Relaxed structures: SiS2

A uniaxial stress strained SiS2 along [010]. Positive strain is tensile. The atoms and the rest of the lattice relaxed, so that the only stress is the imposed one.

SiS2 (Ibam), relaxed in optB88-vdW (SIESTA):
{"group": "Ibam", "cell": {"a": 5.512, "b": 9.416, "c": 5.647}, "sites": [["S", "8j", 0.2181, 0.121, 0.5], ["Si", "4a", 0, 0, 0.25]]}

SiS2 (Ibam), -0.75% uniaxial strain along [010], relaxed in r2SCAN+D3(BJ) (VASP):
{"group": "Ibam", "cell": {"a": 5.518, "b": 9.508, "c": 5.514}, "sites": [["S", "8j", 0.2113, 0.1186, 0.5], ["Si", "4a", 0, 0, 0.25]]}

SiS2 (Ibam), -0.75% uniaxial strain along [010], relaxed in rev-vdW-DF2 (Quantum ESPRESSO):
{"group": "Ibam", "cell": {"a": 5.52, "b": 9.386, "c": 5.577}, "sites": [["S", "8j", 0.2151, 0.1206, 0.5], ["Si", "4a", 0, 0, 0.25]]}

SiS2 (Ibam), -0.75% uniaxial strain along [010], relaxed in PBEsol+D3(BJ) (GPAW) (doubtful: it relaxed to a cell whose proportions differ from the given one's by over 8%):
{"group": "Ibam", "cell": {"a": 5.479, "b": 8.764, "c": 5.501}, "sites": [["S", "8j", 0.2202, 0.1262, 0.5], ["Si", "4a", 0, 0, 0.25]]}

SiS2 (Ibam), -0.75% uniaxial strain along [010], relaxed in r2SCAN+D4 (VASP):
{"group": "Ibam", "cell": {"a": 5.555, "b": 9.563, "c": 5.52}, "sites": [["S", "8j", 0.2096, 0.118, 0.5], ["Si", "4a", 0, 0, 0.25]]}

SiS2 (Ibam), -0.75% uniaxial strain along [010], relaxed in optB88-vdW (SIESTA):
{"group": "Ibam", "cell": {"a": 5.538, "b": 9.356, "c": 5.649}, "sites": [["S", "8j", 0.2177, 0.1213, 0.5], ["Si", "4a", 0, 0, 0.25]]}

SiS2 (Ibam), -1.5% uniaxial strain along [010], relaxed in r2SCAN+D3(BJ) (VASP):
{"group": "Ibam", "cell": {"a": 5.55, "b": 9.436, "c": 5.516}, "sites": [["S", "8j", 0.2107, 0.1191, 0.5], ["Si", "4a", 0, 0, 0.25]]}

SiS2 (Ibam), -1.5% uniaxial strain along [010], relaxed in rev-vdW-DF2 (Quantum ESPRESSO):
{"group": "Ibam", "cell": {"a": 5.553, "b": 9.315, "c": 5.579}, "sites": [["S", "8j", 0.2145, 0.121, 0.5], ["Si", "4a", 0, 0, 0.25]]}

SiS2 (Ibam), -1.5% uniaxial strain along [010], relaxed in PBEsol+D3(BJ) (GPAW) (doubtful: it relaxed to a cell whose proportions differ from the given one's by over 8%):
{"group": "Ibam", "cell": {"a": 5.509, "b": 8.697, "c": 5.503}, "sites": [["S", "8j", 0.2196, 0.1267, 0.5], ["Si", "4a", 0, 0, 0.25]]}

SiS2 (Ibam), -1.5% uniaxial strain along [010], relaxed in r2SCAN+D4 (VASP):
{"group": "Ibam", "cell": {"a": 5.588, "b": 9.491, "c": 5.522}, "sites": [["S", "8j", 0.209, 0.1185, 0.5], ["Si", "4a", 0, 0, 0.25]]}

SiS2 (Ibam), -1.5% uniaxial strain along [010], relaxed in optB88-vdW (SIESTA):
{"group": "Ibam", "cell": {"a": 5.567, "b": 9.285, "c": 5.652}, "sites": [["S", "8j", 0.2174, 0.1216, 0.5], ["Si", "4a", 0, 0, 0.25]]}

SiS2 (Ibam), -2.25% uniaxial strain along [010], relaxed in r2SCAN+D3(BJ) (VASP):
{"group": "Ibam", "cell": {"a": 5.584, "b": 9.364, "c": 5.518}, "sites": [["S", "8j", 0.2099, 0.1196, 0.5], ["Si", "4a", 0, 0, 0.25]]}

SiS2 (Ibam), -2.25% uniaxial strain along [010], relaxed in rev-vdW-DF2 (Quantum ESPRESSO):
{"group": "Ibam", "cell": {"a": 5.585, "b": 9.244, "c": 5.581}, "sites": [["S", "8j", 0.2138, 0.1215, 0.5], ["Si", "4a", 0, 0, 0.25]]}

SiS2 (Ibam), -2.25% uniaxial strain along [010], relaxed in PBEsol+D3(BJ) (GPAW) (doubtful: it relaxed to a cell whose proportions differ from the given one's by over 8%):
{"group": "Ibam", "cell": {"a": 5.54, "b": 8.631, "c": 5.506}, "sites": [["S", "8j", 0.2189, 0.1271, 0.5], ["Si", "4a", 0, 0, 0.25]]}

SiS2 (Ibam), -2.25% uniaxial strain along [010], relaxed in r2SCAN+D4 (VASP):
{"group": "Ibam", "cell": {"a": 5.622, "b": 9.418, "c": 5.524}, "sites": [["S", "8j", 0.2082, 0.119, 0.5], ["Si", "4a", 0, 0, 0.25]]}

SiS2 (Ibam), -2.25% uniaxial strain along [010], relaxed in optB88-vdW (SIESTA):
{"group": "Ibam", "cell": {"a": 5.602, "b": 9.214, "c": 5.655}, "sites": [["S", "8j", 0.2168, 0.122, 0.5], ["Si", "4a", 0, 0, 0.25]]}

SiS2 (Ibam), -2.25% uniaxial strain along [010], other dimensions held, relaxed in r2SCAN+D3(BJ) (VASP):
{"group": "Ibam", "cell": {"a": 5.485, "b": 9.364, "c": 5.512}, "sites": [["S", "8j", 0.2134, 0.1198, 0.5], ["Si", "4a", 0, 0, 0.25]]}

SiS2 (Ibam), -2.25% uniaxial strain along [010], other dimensions held, relaxed in rev-vdW-DF2 (Quantum ESPRESSO):
{"group": "Ibam", "cell": {"a": 5.489, "b": 9.244, "c": 5.575}, "sites": [["S", "8j", 0.2172, 0.1217, 0.5], ["Si", "4a", 0, 0, 0.25]]}

SiS2 (Ibam), -2.25% uniaxial strain along [010], other dimensions held, relaxed in PBEsol+D3(BJ) (GPAW) (doubtful: it relaxed to a cell whose proportions differ from the given one's by over 8%):
{"group": "Ibam", "cell": {"a": 5.448, "b": 8.631, "c": 5.498}, "sites": [["S", "8j", 0.2226, 0.1272, 0.5], ["Si", "4a", 0, 0, 0.25]]}

SiS2 (Ibam), -2.25% uniaxial strain along [010], other dimensions held, relaxed in r2SCAN+D4 (VASP):
{"group": "Ibam", "cell": {"a": 5.524, "b": 9.418, "c": 5.519}, "sites": [["S", "8j", 0.2117, 0.1192, 0.5], ["Si", "4a", 0, 0, 0.25]]}

SiS2 (Ibam), -2.25% uniaxial strain along [010], other dimensions held, relaxed in optB88-vdW (SIESTA):
{"group": "Ibam", "cell": {"a": 5.506, "b": 9.214, "c": 5.647}, "sites": [["S", "8j", 0.22, 0.1223, 0.5], ["Si", "4a", 0, 0, 0.25]]}
